Tetragonal Ta2MnB2 from first principles

The starting structure is that of Ta2OsB2 (P4/mnc), with Os replaced by Mn.

Method
VASP relaxed the atoms and the lattice in PBE, with PBE PAW potentials (B, Mn_pv, Ta_pv), a 520 eV cutoff, Gaussian smearing of 0.1 eV and 5×5×4 k-points along the computed cell's own vectors. The spins are collinear and spin–orbit coupling is left out, so no moment has an orbital part. An atom's moment is the part within a sphere round it, so the atoms' moments needn't add up to the cell's. In a test, such moments on V to Ni lay typically 0.2 to 0.4 μB from measured ordered moments. In a test, a search of spin orders like the one below ended with antiparallel spins for three in four known antiferromagnets, and with parallel ones for seven in eight ferromagnets.

Computing times, on virtual CPUs of a shared Intel Xeon server
Method | k-points | Work | Runs | Total CPU time
PBE (VASP) | 5×5×4 | 1 cell of 20 atoms, relaxed | 4 | 55 min
A total includes any relaxation, mostly from another method's geometry, and further runs for band edges, spin states, other properties or references, whose cells and meshes can differ.

The PBE formation energy is against the pure elements, each relaxed by the same method, and has no fitted corrections. In a test on known compounds, such values lay typically 0.05 eV per atom from measured enthalpies, and over 0.18 in one case of ten. It doesn't show whether the crystal is stable against other compounds.

Results
Net spin moment of the 20-atom cell: PBE gives 2.18 μB
Formation energy: PBE gives −0.695 eV/atom
Volume: PBE gives 11.27 Å³ per atom

In PBE the state given has parallel spins, and no gap or one of under 0.1 eV. Its spins started with sizes of 4 μB on Mn. The crystal was first relaxed from a start with parallel spins, and two other patterns of signs were then tried at that geometry. The first state is the one given. The nearest other had antiparallel spins that cancel, and lay 4 meV per atom of Mn above it. So small a difference leaves the true order open. The relaxation kept the symmetry of the atoms and their starting spins. Any distortions of under 0.02 Å were then averaged out. The crystal started in the space group P4/mnc and ended in P4/mbm.

Structure
The crystal is tetragonal, P4/mbm (No. 127), with a = 5.838 Å, c = 3.308 Å. These and the sites are of the conventional cell, and the computed one has 20 atoms.

Element | Site | Position | Spin moment in PBE (μB)
B | 4h | 0.1131, 0.3869, 1/2 | −0.01
Mn | 2b | 0, 0, 1/2 | 0.62
Ta | 4g | 0.3202, 0.1798, 0 | −0.03